Hg4SSe2Te (P-4m2)

Hg4SSe2Te was modelled from Cd4SSe2Te (P-4m2; itself made from CdSe by substitution) by replacing Cd by Hg.

Method
We optimised the atoms and lattice with plane-wave r2SCAN in our DFT code, keeping the symmetry. For comparison we relaxed it with PBEsol (our DFT code).

Computing times, on virtual CPUs of a shared AMD EPYC server
Method | k-points | One run
r2SCAN (our DFT code) | 6×6×2 | 60 s on 1 CPU
PBEsol (our DFT code) | 6×6×2 | 38 s on 1 CPU
r2SCAN+D4 (our DFT code) | 6×6×2 | 31 s on 1 CPU
One run is the wall time to compute the 8-atom cell from scratch, at fixed geometry with those k-points, plus any analysis of its bands, orbitals and charges, which differs between methods.

The formation energy's elemental references include the S8 molecule. For the thermal conductivity, force constants were fitted to randomly displaced supercells, with k-meshes of their own, for the phonons' Boltzmann equation with three-phonon, four-phonon and isotope scattering. The crystal is perfect, ordered and at its 0 K volume, and conduction and scattering by electrons are left out. With PBEsol, half of about 90 measured crystals came within a fifth and nine in ten within a factor of 1.7, not counting the softest and most anharmonic, for which no value is given. Heat that tunnels between modes is added, by Wigner's formula. Where a gap was too narrow for Born charges, long-range dipole forces are left out, which in tests changed a value by up to about 10%. Where vibrations are sensitive to thermal motion, as here, PBEsol has typically come out a sixth too low. A random alloy can conduct several times less than an ordered one, and tens of times less if its masses differ widely.

Structure
data_Hg4SSe2Te
_symmetry_space_group_name_H-M 'P-4m2'
_symmetry_Int_Tables_number 115
_cell_length_a 4.414
_cell_length_b 4.414
_cell_length_c 12.334
_cell_angle_alpha 90
_cell_angle_beta 90
_cell_angle_gamma 90
loop_
_atom_site_label
_atom_site_fract_x
_atom_site_fract_y
_atom_site_fract_z
S1 0 0 0.5
Se1 0.5 0.5 0.2657
Hg1 0 0.5 0.3893
Hg2 0.5 0 0.1414
Te1 0 0 0

Properties
Property | r2SCAN | PBEsol
Formation energy (eV/atom) | −0.221 | −0.178
Volume per atom (Å³) | 30.04 | 29.26
Mean lattice thermal conductivity at 300 K (W/(m K)) | n/a | 0.7
Bulk modulus (GPa) | n/a | 51

It has no band gap in r2SCAN. In VASP, PBEsol gives a mean lattice thermal conductivity at 300 K of 0.8 W/(m K) (while in our DFT code it gives 0.7 W/(m K)).

Stability
At 0 K, r2SCAN finds no imaginary vibration at the zone centre.